Crystal record: In6PAs5 (R3)

This crystal was modelled from Ga6PAs5 (R3; itself made from GaAs by substitution) by replacing Ga by In.

VASP relaxed the cell in HSE06, with PBE PAW potentials (P, As, In_d), a 450 eV cutoff, Gaussian smearing of 0.02 eV, 25% exact exchange screened at 0.2 1/Å, and energies, forces and stresses corrected to twice the k-points along each axis by r2SCAN's change. A copy was also relaxed with r2SCAN (VASP).

Computing times, on virtual CPUs of a shared Intel Xeon server
Method | k-points | One run
HSE06 (VASP) | 2×2×2 | not given
r2SCAN (VASP) | 5×5×5 | not given
SCAN (GPAW) | 5×5×5 | 4.8 min on 8 CPUs
SCAN+rVV10 (VASP) | 5×5×5 | not given
PBE0 (VASP) | 3×3×3 | not given
One run is the wall time to compute the 12-atom cell from scratch, at fixed geometry with those k-points, plus any analysis of its bands, orbitals and charges, which differs between methods. Semilocal runs correct the energies, forces and stresses of HSE06 (VASP) for a coarse k-mesh, and a single run's time leaves them out.

The formation energy's elemental references include orthorhombic P. Optical values are for the mean permittivity over polarisations, from direct transitions, broadened by 0.1 eV or more, and lack excitons, local fields and phonons. They have a k-mesh of their own (8×8×8), which can leave them a few per cent off. For HSE06 they come from its own bands, often on a coarser mesh. The onset of absorption is not the band gap. In tests on known crystals, it was typically 23% too low in PBEsol and 8% too low in r2SCAN, but 9% too high with the hybrid HSE06. The HSE06 k-mesh is coarse, which can put its gap about 0.1 eV off.

data_In6PAs5
_symmetry_space_group_name_H-M 'R3'
_symmetry_Int_Tables_number 146
_cell_length_a 7.418
_cell_length_b 7.418
_cell_length_c 21.096
_cell_angle_alpha 90
_cell_angle_beta 90
_cell_angle_gamma 120
loop_
_atom_site_label
_atom_site_fract_x
_atom_site_fract_y
_atom_site_fract_z
P1 0 0 0.2088
In1 0 0 0.6682
In2 0.3249 0.3269 0.1676
In3 0 0 0.3311
In4 0 0 0.9987
As1 0 0 0.8737
As2 0.3312 0.3333 0.042
As3 0 0 0.5428

Band gap (eV): HSE06 gives 0.63, r2SCAN gives 0.28
Formation energy (eV/atom): HSE06 gives −0.356, r2SCAN gives −0.381
Volume per atom (Å³): HSE06 gives 27.93, r2SCAN gives 28.02
Onset of strong absorption (10 per μm), in eV: HSE06 gives 2.40, r2SCAN gives 2.05

In HSE06 the valence edge is mainly As p; the conduction edge is mainly In s and As s. PBE0 typically makes a semiconductor's gap 0.5 eV too wide. The hybrid PBE0 in the program VASP disagrees on the band gap, giving 1.16 eV. PBEsol in the program VASP disagrees on the formation energy, giving −0.188 eV/atom.

At 0 K, the machine-learned potential PET-MAD-S 1.6 finds no imaginary vibration at the zone centre.